Computed properties of CoSnCl2F4 (P-1)

This crystal was modelled from CoSnF6 (R-3) by replacing 33.3% of the F by Cl in an ordered pattern. Relaxed with PBEsol (GPAW) in place of PBEsol (our DFT code), this cell has proportions that differ by 2%, so its geometry is uncertain.

How was it computed?
We optimised the atoms and lattice with plane-wave PBEsol in our DFT code, keeping the symmetry. For comparison we relaxed it with the hybrid HSEsol (our DFT code) and r2SCAN (our DFT code).

Computing times, on virtual CPUs of a shared AMD EPYC server
Method | k-points | One run
PBEsol (our DFT code) | 6×6×6 | 2.2 min on 1 CPU
r2SCAN (our DFT code) | 6×6×6 | 2.4 min on 1 CPU
HSEsol (our DFT code) | 3×3×3 | 2.8 min on 1 CPU
PBEsol+DMFT (w2dynamics) | 8×6×8 | not given
One run is the wall time to compute the 8-atom cell from scratch, at fixed geometry with those k-points, plus any analysis of its bands, orbitals and charges, which differs between methods. Semilocal runs correct the energies, forces and stresses of HSEsol (our DFT code) for a coarse k-mesh, and a single run's time leaves them out. DMFT's k-points and times are for primitive cells, which can have fewer atoms, and one run covers its bands and all the iterations of its loop.

HSEsol is HSE06's screened hybrid on PBEsol in place of PBE. Bulk CoSnCl2F4 was computed with parallel spins. At its relaxed geometry under PBEsol, the lower of two antiparallel starts ends within 15 meV per magnetic atom, so the true order is left open.

Where are the atoms?
{"space_group": "P-1 (No. 2)", "abc_angstrom": [5.389, 5.762, 5.951], "angles": [117.99, 116.54, 90.01], "sites": [["Cl", "2i", 0.3788, 0.2473, 0.4952], ["F", "2i", 0.7663, 0.2668, 0.0854], ["F", "2i", 0.1783, 0.2337, 0.915], ["Co", "1a", 0, 0, 0], ["Sn", "1e", 0.5, 0.5, 0]]}

What does the calculation predict?
Property | PBEsol | HSEsol | r2SCAN
Band gap (eV) | 0.26 | 3.55 | 1.66
Formation energy (eV/atom) | −1.657 | n/a | −2.000
Spin moment per atom (μB) | 0.38 | 0.38 | 0.38
Volume per atom (Å³) | 17.59 | 18.16 | 18.34
Bulk modulus (GPa) | 26 | n/a | 31
Harmonic-mean electron mass (m_e) | n/a | 0.504 | 1.231

The PBEsol gap is so narrow that the bands may be crossed or inverted. G0W0@HSE06 in the program VASP has no result, as it failed a test of convergence. Dynamical mean-field theory (PBEsol+DMFT in w2dynamics; U = 8.1 eV and J = 0.88 eV on Co d; a static U of 4 eV on Cl p and 12 eV on F p) describes the paramagnet at 600 K. Such results depend on U and J, and a gap is typically 0.6 eV off. The paramagnet is an insulator, whose states are 65% Co d just below the gap and 7% just above. It has a gap of about 2.6 eV and unscreened d moments of up to 2.9 μB.

What is known of its stability?
At 0 K, PBEsol finds no imaginary vibration at the zone centre. Its PBEsol energy of mixing from CoSnF6 and CoSnCl6 in the R-3 structure is +46 meV/atom.